Crystal record: Fe2CoAg (Pmmm)

This crystal was derived from Fe2CoCu (Pmmm; itself made from NiFe by substitution) by replacing Cu by Ag.

How was it computed?
Structure relaxed by PBEsol in the program VASP. Relaxed separately: the machine-learned potential PET-OMat-S.

Computing times, on virtual CPUs of a shared server
Method | k-points | One run
PBEsol (VASP) | 14×10×7 | 2.2 min on 2 CPUs
PET-OMat-S | n/a | under 1 s on 1 CPU
One run is the wall time to compute the 4-atom cell from scratch, at fixed geometry with those k-points, plus any analysis of its bands, orbitals and charges, which differs between methods.

The density of states is a broadened average over interpolated bands, and can be 20% or more from the value at the Fermi level itself. The Fermi velocity is from interpolated bands, which at times puts it 10 to 20% too low. Bulk Fe2CoAg was computed with parallel spins. At its relaxed geometry under PBEsol, the lower of two antiparallel starts ends about 15 meV per magnetic atom higher, and no other order was tried.

What does the calculation predict?
Property | PBEsol | PET-OMat-S
Formation energy (eV/atom) | 0.254 | 0.227
Spin moment per atom (μB) | 1.69 | n/a
Volume per atom (Å³) | 12.55 | 13.27
Bulk modulus (GPa) | n/a | 110
Density of states at E_F (states/eV per atom) | 0.69 | n/a
Mean Fermi velocity (10⁵ m/s) | 3.4 | n/a

It has no band gap in PBEsol, and the states at the Fermi level are mainly Fe d and Co d.

What is known of its stability?
At 0 K, PET-OMat-S finds no imaginary vibration in a supercell of 16 atoms. In PBEsol it is unstable against its elements.

Where are the atoms?
data_Fe2CoAg
_symmetry_space_group_name_H-M 'Pmmm'
_symmetry_Int_Tables_number 47
_cell_length_a 2.675
_cell_length_b 3.451
_cell_length_c 5.438
_cell_angle_alpha 90
_cell_angle_beta 90
_cell_angle_gamma 90
loop_
_atom_site_label
_atom_site_fract_x
_atom_site_fract_y
_atom_site_fract_z
Fe1 0 0 0.2114
Co1 0.5 0.5 0
Ag1 0.5 0.5 0.5